Magnetic moments of Au2MnO3 (Pmmn)

The starting structure is that of Cu2CoO3 (Pmmn), with Co replaced by Mn, and Cu replaced by Au.

Method
VASP relaxed the atoms and the lattice in PBE+U, with PBE PAW potentials (O, Mn_pv, Au), a 520 eV cutoff, Gaussian smearing of 0.05 eV, U = 3.9 eV on Mn d and 4×4×2 k-points along the computed cell's own vectors. r2SCAN was run once at that geometry, with no U, from the same starting spins. The spins are collinear and spin–orbit coupling is left out, so no moment has an orbital part. An atom's moment is the part within a sphere round it, so the atoms' moments needn't add up to the cell's. In a test, such moments on V to Ni lay typically 0.2 to 0.4 μB from measured ordered moments. In a test, a search of spin orders like the one below ended with antiparallel spins for three in four known antiferromagnets, and with parallel ones for seven in eight ferromagnets.

Computing times, on virtual CPUs of a shared Intel Xeon server
Method | k-points | Work | Runs | Total CPU time
PBE+U (VASP) | 4×4×2 | 1 cell of 24 atoms, relaxed | 11 | 4 h
r2SCAN (VASP) | 4×4×2 | 1 cell of 24 atoms, fixed geometry | 1 | 84 min
A total includes any relaxation, mostly from another method's geometry, and further runs for band edges, spin states, other properties or references, whose cells and meshes can differ.

A machine-learned potential finds that the relaxed structure, once disturbed, distorts and gains about 120 meV per atom or more. In a metal, r2SCAN tends to overstate moments. The PBE+U formation energy is against the pure elements, each relaxed by the same method but with no U on Mn. It includes the fitted corrections of Wang et al. (2021) that the Materials Project uses: −0.687 eV for each O and −1.668 eV for each Mn. In a test on known compounds, such values lay typically 0.05 eV per atom from measured enthalpies, and over 0.18 in one case of ten. It doesn't show whether the crystal is stable against other compounds.

Results
Net spin moment of the 24-atom cell: PBE+U gives 0.00 μB, r2SCAN gives 0.00 μB
Formation energy: PBE+U gives −0.766 eV/atom
Volume: PBE+U gives 13.73 Å³ per atom

In PBE+U the state given has antiparallel spins that cancel, and no gap or one of under 0.1 eV. Its spins started with sizes of 5 μB on Mn. The cell was doubled to hold this order. The crystal was first relaxed from a start with parallel spins, and two other patterns of signs were then tried at that geometry. The lower lay 6 meV per atom of Mn below the first state, so it was relaxed in its turn and is the one given. The first had parallel spins, with a net moment of 19.82 μB for this cell. So small a difference leaves the true order open. The relaxation kept the symmetry of the atoms and their starting spins. Any distortions of under 0.02 Å were then averaged out.

Structure
The crystal is orthorhombic (Pmmn). Its 24-atom cell in fractional coordinates:
a, b, c = 5.771, 5.771, 10.389 Å; α, β, γ = 90°, 90°, 72.28°
O 0.2078 0.7922 0.1419
O 0.2078 0.7922 0.8581
O 0.5422 0.9578 0.3581
O 0.5422 0.9578 0.6419
O 0.7789 0.7211 0
O 0.9711 0.0289 0.5
O 0.7078 0.2922 0.1419
O 0.7078 0.2922 0.8581
O 0.0422 0.4578 0.3581
O 0.0422 0.4578 0.6419
O 0.2789 0.2211 0
O 0.4711 0.5289 0.5
Mn 0.2965 0.2035 0.5
Mn 0.4535 0.5465 0
Mn 0.7965 0.7035 0.5
Mn 0.9535 0.0465 0
Au 0.3213 0.6787 0.6691
Au 0.3213 0.6787 0.3309
Au 0.4287 0.0713 0.8309
Au 0.4287 0.0713 0.1691
Au 0.8213 0.1787 0.6691
Au 0.8213 0.1787 0.3309
Au 0.9287 0.5713 0.8309
Au 0.9287 0.5713 0.1691

Spin moments in μB, in the same order of atoms:
PBE+U: −0.02 −0.02 −0.02 −0.02 0.00 0.00 0.02 0.02 0.02 0.02 0.00 0.00 4.62 4.62 −4.62 −4.62 0.00 0.00 0.00 0.00 0.00 0.00 0.00 0.00
r2SCAN: −0.02 −0.02 −0.02 −0.02 0.00 0.00 0.02 0.02 0.02 0.02 0.00 0.00 4.51 4.51 −4.51 −4.51 0.02 0.02 0.02 0.02 −0.02 −0.02 −0.02 −0.02